Relaxed structures: Au5Sn

The amount of Rh in Au5Sn was varied, by putting it in place of one Sn atom in cells of 48 and 24 atoms. In each cell the atoms and the lattice relaxed.

Au5Sn (R32), relaxed in vdW-DF3-opt1 (Quantum ESPRESSO):
{"group": "R32", "cell": {"a": 5.125, "c": 14.401}, "sites": [["Au", "6c", 0, 0, 0.1705], ["Au", "9d", 0, 0.6732, 0], ["Sn", "3b", 0, 0, 0.5]]}

Rh substituting for Sn in Au5Sn (R32), 12.5% Rh, relaxed in r2SCAN (our DFT code):
{"group": "R32", "cell": {"a": 10.193, "c": 29.137}, "sites": [["Au", "6c", 0, 0, 0.165], ["Au", "6c", 0, 0, 0.3347], ["Au", "18f", 0.0002, 0.3315, 0.4161], ["Au", "18f", 0.0009, 0.501, 0.3342], ["Au", "18f", 0.0019, 0.8334, 0.0836], ["Au", "18f", 0.0021, 0.8357, 0.751], ["Au", "18f", 0.0024, 0.8369, 0.5817], ["Au", "18f", 0.0087, 0.504, 0.166], ["Rh", "3b", 0, 0, 0.5], ["Sn", "3a", 0, 0, 0], ["Sn", "9d", 0, 0.5018, 0], ["Sn", "9e", 0, 0.4983, 0.5]]}

Rh substituting for Sn in Au5Sn (R32), 12.5% Rh, relaxed in PBEsol (our DFT code):
{"group": "R32", "cell": {"a": 10.11, "c": 28.796}, "sites": [["Au", "6c", 0, 0, 0.1652], ["Au", "6c", 0, 0, 0.3352], ["Au", "18f", 0.0005, 0.3322, 0.0837], ["Au", "18f", 0.0009, 0.5009, 0.8345], ["Au", "18f", 0.0012, 0.8358, 0.2508], ["Au", "18f", 0.003, 0.8335, 0.5835], ["Au", "18f", 0.0033, 0.8373, 0.0819], ["Au", "18f", 0.0083, 0.5038, 0.6657], ["Rh", "3a", 0, 0, 0], ["Sn", "3b", 0, 0, 0.5], ["Sn", "9d", 0, 0.4989, 0], ["Sn", "9e", 0, 0.5017, 0.5]]}

Rh substituting for Sn in Au5Sn (R32), 25% Rh, relaxed in r2SCAN (our DFT code):
{"group": "R32", "cell": {"a": 10.151, "c": 14.524}, "sites": [["Au", "6c", 0, 0, 0.169], ["Au", "9d", 0, 0.1658, 0], ["Au", "9d", 0, 0.666, 0], ["Au", "18f", 0.0009, 0.1647, 0.336], ["Au", "18f", 0.0076, 0.5041, 0.1672], ["Rh", "3b", 0, 0, 0.5], ["Sn", "9e", 0, 0.4986, 0.5]]}

Rh substituting for Sn in Au5Sn (R32), 25% Rh, relaxed in PBEsol (our DFT code):
{"group": "R32", "cell": {"a": 10.069, "c": 14.344}, "sites": [["Au", "6c", 0, 0, 0.1692], ["Au", "9d", 0, 0.1656, 0], ["Au", "9d", 0, 0.6661, 0], ["Au", "18f", 0.0022, 0.1655, 0.3357], ["Au", "18f", 0.0073, 0.5039, 0.1676], ["Rh", "3b", 0, 0, 0.5], ["Sn", "9e", 0, 0.4986, 0.5]]}

Rh substituting for Sn in Au5Sn (R32), 25% Rh, relaxed in vdW-DF3-opt1 (Quantum ESPRESSO):
{"group": "R32", "cell": {"a": 10.125, "c": 14.443}, "sites": [["Au", "6c", 0, 0, 0.1694], ["Au", "9d", 0, 0.1655, 0], ["Au", "9d", 0, 0.6661, 0], ["Au", "18f", 0.0024, 0.1656, 0.336], ["Au", "18f", 0.0074, 0.504, 0.1677], ["Rh", "3b", 0, 0, 0.5], ["Sn", "9e", 0, 0.4985, 0.5]]}

Rh substituting for Sn in Au5Sn (R32), 25% Rh, relaxed in HSE06 (our DFT code):
{"group": "R32", "cell": {"a": 10.163, "c": 14.472}, "sites": [["Au", "6c", 0, 0, 0.168], ["Au", "9d", 0, 0.1659, 0], ["Au", "9d", 0, 0.6652, 0], ["Au", "18f", 0.0001, 0.1642, 0.3354], ["Au", "18f", 0.0079, 0.5042, 0.1672], ["Rh", "3b", 0, 0, 0.5], ["Sn", "9e", 0, 0.4989, 0.5]]}
